MgCd3Zn2Te4S2 (Cm)

MgCd3Zn2Te4S2 was modelled from MgCd3Zn2S6 (Cm; itself made from ZnS by substitution) by replacing 66.7% of the S by Te in an ordered pattern.

How was it computed?
VASP relaxed the cell in HSE06, with PBE PAW potentials (Mg, S, Zn, Cd, Te_GW), a 450 eV cutoff, Gaussian smearing of 0.02 eV, 25% exact exchange screened at 0.2 1/Å, and energies, forces and stresses corrected to twice the k-points along each axis by r2SCAN's change. A copy was also relaxed with r2SCAN (VASP).

Computing times, on virtual CPUs of a shared Intel Xeon server
Method | k-points | One run
HSE06 (VASP) | 3×2×3 | 4.3 min on 16 CPUs
r2SCAN (VASP) | 6×4×6 | 3.7 min on 16 CPUs
MS1 (VASP) | 6×4×6 | 6.2 min on 8 CPUs
LC-ωPBE (VASP) | 3×2×3 | 4.6 min on 16 CPUs
One run is the wall time to compute the 12-atom cell from scratch, at fixed geometry with those k-points, plus any analysis of its bands, orbitals and charges, which differs between methods. Semilocal runs correct the energies, forces and stresses of HSE06 (VASP) for a coarse k-mesh, and a single run's time leaves them out.

Spin-orbit coupling is left out of the properties listed below, though the crystal holds Te. The formation energy's elemental references include the S8 molecule. The HSE06 k-mesh is coarse, which can put its gap about 0.1 eV off.

Where are the atoms?
data_MgCd3Zn2Te4S2
_symmetry_space_group_name_H-M 'Cm'
_symmetry_Int_Tables_number 8
_cell_length_a 22.556
_cell_length_b 4.342
_cell_length_c 7.17
_cell_angle_alpha 90
_cell_angle_beta 90.1
_cell_angle_gamma 90
loop_
_atom_site_label
_atom_site_fract_x
_atom_site_fract_y
_atom_site_fract_z
Mg1 0.548 0 0.9841
Te1 0.8809 0 0.3798
S1 0.4461 0 0.8801
S2 0.2229 0 0.3936
Te2 0.7772 0 0.8621
Te3 0.5634 0 0.371
Te4 0.1096 0 0.856
Zn1 0.7673 0 0.4912
Zn2 0.1222 0 0.4871
Cd1 0.8951 0 0.9871
Cd2 0.4468 0 0.5227
Cd3 0.2205 0 0.0353

What does the calculation predict?
Band gap (eV): HSE06 gives 1.65, r2SCAN gives 1.21
Formation energy (eV/atom): HSE06 gives −0.712, r2SCAN gives −0.713
Volume per atom (Å³): HSE06 gives 29.26, r2SCAN gives 29.09

In HSE06 the gap is direct; the valence edge is mainly Te p; the conduction edge is mainly Zn s, Te s and Cd s. LC-ωPBE typically makes a semiconductor's gap 4.5 eV too wide. The hybrid LC-ωPBE in the program VASP disagrees on the band gap, giving 6.74 eV. Local-orbital LDA in the program SIESTA disagrees on the band gap, giving 0.68 eV.

What is known of its stability?
At 0 K, the machine-learned potential PET-OMat-S finds no imaginary vibration in a supercell of 24 atoms. Its HSE06 energy of mixing from MgCd3Zn2S6 and MgCd3Zn2Te6 in the Cm structure is +34 meV/atom.